Relaxed structures: HfZrTi2O8

Biaxial strain was applied to HfZrTi2O8 in the (110) plane. Positive strain is tensile. The atoms and the rest of the lattice relaxed, so that the only stress is the imposed one.

HfZrTi2O8 (P-4m2), relaxed in PBEsol (VASP):
{"group": "P-4m2", "cell": {"a": 3.882, "c": 10.087}, "sites": [["Hf", "1d", 0, 0, 0.5], ["O", "2e", 0, 0, 0.2886], ["O", "2f", 0.5, 0.5, 0.2153], ["O", "2g", 0, 0.5, 0.057], ["O", "2g", 0, 0.5, 0.447], ["Ti", "2g", 0, 0.5, 0.2521], ["Zr", "1b", 0.5, 0.5, 0]]}

HfZrTi2O8 (P-4m2), relaxed in r2SCAN (VASP):
{"group": "P-4m2", "cell": {"a": 3.893, "c": 10.116}, "sites": [["Hf", "1d", 0, 0, 0.5], ["O", "2e", 0, 0, 0.2891], ["O", "2f", 0.5, 0.5, 0.2155], ["O", "2g", 0, 0.5, 0.0574], ["O", "2g", 0, 0.5, 0.4475], ["Ti", "2g", 0, 0.5, 0.2525], ["Zr", "1b", 0.5, 0.5, 0]]}

HfZrTi2O8 (P-4m2), relaxed in AM05 (SIESTA):
{"group": "P-4m2", "cell": {"a": 3.881, "c": 10.152}, "sites": [["Hf", "1d", 0, 0, 0.5], ["O", "2e", 0, 0, 0.2889], ["O", "2f", 0.5, 0.5, 0.2144], ["O", "2g", 0, 0.5, 0.0577], ["O", "2g", 0, 0.5, 0.4458], ["Ti", "2g", 0, 0.5, 0.2517], ["Zr", "1b", 0.5, 0.5, 0]]}

HfZrTi2O8 (P-4m2), -0.8% biaxial strain in the (110) plane, relaxed in PBEsol (VASP):
{"group": "C222", "cell": {"a": 5.446, "b": 5.543, "c": 10.007}, "sites": [["Hf", "2d", 0, 0, 0.5], ["O", "4i", 0, 0, 0.2876], ["O", "4j", 0, 0.5, 0.2163], ["O", "4k", 0.25, 0.25, 0.5521], ["O", "4k", 0.25, 0.25, 0.9438], ["Ti", "4k", 0.25, 0.25, 0.7479], ["Zr", "2b", 0, 0.5, 0]]}

HfZrTi2O8 (P-4m2), -0.8% biaxial strain in the (110) plane, relaxed in AM05 (SIESTA):
{"group": "C222", "cell": {"a": 5.445, "b": 5.542, "c": 10.071}, "sites": [["Hf", "2d", 0, 0, 0.5], ["O", "4i", 0, 0, 0.2879], ["O", "4j", 0, 0.5, 0.2154], ["O", "4k", 0.25, 0.25, 0.5534], ["O", "4k", 0.25, 0.25, 0.9432], ["Ti", "4k", 0.25, 0.25, 0.7483], ["Zr", "2b", 0, 0.5, 0]]}

HfZrTi2O8 (P-4m2), -1.6% biaxial strain in the (110) plane, relaxed in PBEsol (VASP):
{"group": "C222", "cell": {"a": 5.402, "b": 5.595, "c": 9.926}, "sites": [["Hf", "2d", 0, 0, 0.5], ["O", "4i", 0, 0, 0.2865], ["O", "4j", 0, 0.5, 0.2172], ["O", "4k", 0.25, 0.25, 0.5512], ["O", "4k", 0.25, 0.25, 0.9447], ["Ti", "4k", 0.25, 0.25, 0.748], ["Zr", "2b", 0, 0.5, 0]]}

HfZrTi2O8 (P-4m2), -1.6% biaxial strain in the (110) plane, relaxed in AM05 (SIESTA):
{"group": "C222", "cell": {"a": 5.401, "b": 5.595, "c": 9.989}, "sites": [["Hf", "2d", 0, 0, 0.5], ["O", "4i", 0, 0, 0.2869], ["O", "4j", 0, 0.5, 0.2164], ["O", "4k", 0.25, 0.25, 0.5524], ["O", "4k", 0.25, 0.25, 0.9439], ["Ti", "4k", 0.25, 0.25, 0.7481], ["Zr", "2b", 0, 0.5, 0]]}

HfZrTi2O8 (P-4m2), -2.4% biaxial strain in the (110) plane, relaxed in PBEsol (VASP):
{"group": "C222", "cell": {"a": 5.358, "b": 5.647, "c": 9.845}, "sites": [["Hf", "2d", 0, 0, 0.5], ["O", "4i", 0, 0, 0.2854], ["O", "4j", 0, 0.5, 0.2183], ["O", "4k", 0.25, 0.25, 0.5503], ["O", "4k", 0.25, 0.25, 0.9456], ["Ti", "4k", 0.25, 0.25, 0.748], ["Zr", "2b", 0, 0.5, 0]]}

HfZrTi2O8 (P-4m2), -2.4% biaxial strain in the (110) plane, relaxed in r2SCAN (VASP):
{"group": "C222", "cell": {"a": 5.373, "b": 5.66, "c": 9.873}, "sites": [["Hf", "2d", 0, 0, 0.5], ["O", "4i", 0, 0, 0.286], ["O", "4j", 0, 0.5, 0.2184], ["O", "4k", 0.25, 0.25, 0.5501], ["O", "4k", 0.25, 0.25, 0.9453], ["Ti", "4k", 0.25, 0.25, 0.7477], ["Zr", "2b", 0, 0.5, 0]]}

HfZrTi2O8 (P-4m2), -2.4% biaxial strain in the (110) plane, relaxed in AM05 (SIESTA):
{"group": "C222", "cell": {"a": 5.358, "b": 5.647, "c": 9.908}, "sites": [["Hf", "2d", 0, 0, 0.5], ["O", "4i", 0, 0, 0.2859], ["O", "4j", 0, 0.5, 0.2174], ["O", "4k", 0.25, 0.25, 0.5515], ["O", "4k", 0.25, 0.25, 0.9448], ["Ti", "4k", 0.25, 0.25, 0.7481], ["Zr", "2b", 0, 0.5, 0]]}

HfZrTi2O8 (P-4m2), -2.4% biaxial strain in the (110) plane, other dimensions held, relaxed in PBEsol (VASP):
{"group": "C222", "cell": {"a": 5.358, "b": 5.49, "c": 9.845}, "sites": [["Hf", "2d", 0, 0, 0.5], ["O", "4i", 0, 0, 0.2853], ["O", "4j", 0, 0.5, 0.2184], ["O", "4k", 0.25, 0.25, 0.551], ["O", "4k", 0.25, 0.25, 0.9449], ["Ti", "4k", 0.25, 0.25, 0.748], ["Zr", "2b", 0, 0.5, 0]]}

HfZrTi2O8 (P-4m2), -2.4% biaxial strain in the (110) plane, other dimensions held, relaxed in AM05 (SIESTA):
{"group": "C222", "cell": {"a": 5.358, "b": 5.489, "c": 9.908}, "sites": [["Hf", "2d", 0, 0, 0.5], ["O", "4i", 0, 0, 0.2857], ["O", "4j", 0, 0.5, 0.2176], ["O", "4k", 0.25, 0.25, 0.5521], ["O", "4k", 0.25, 0.25, 0.9442], ["Ti", "4k", 0.25, 0.25, 0.7481], ["Zr", "2b", 0, 0.5, 0]]}
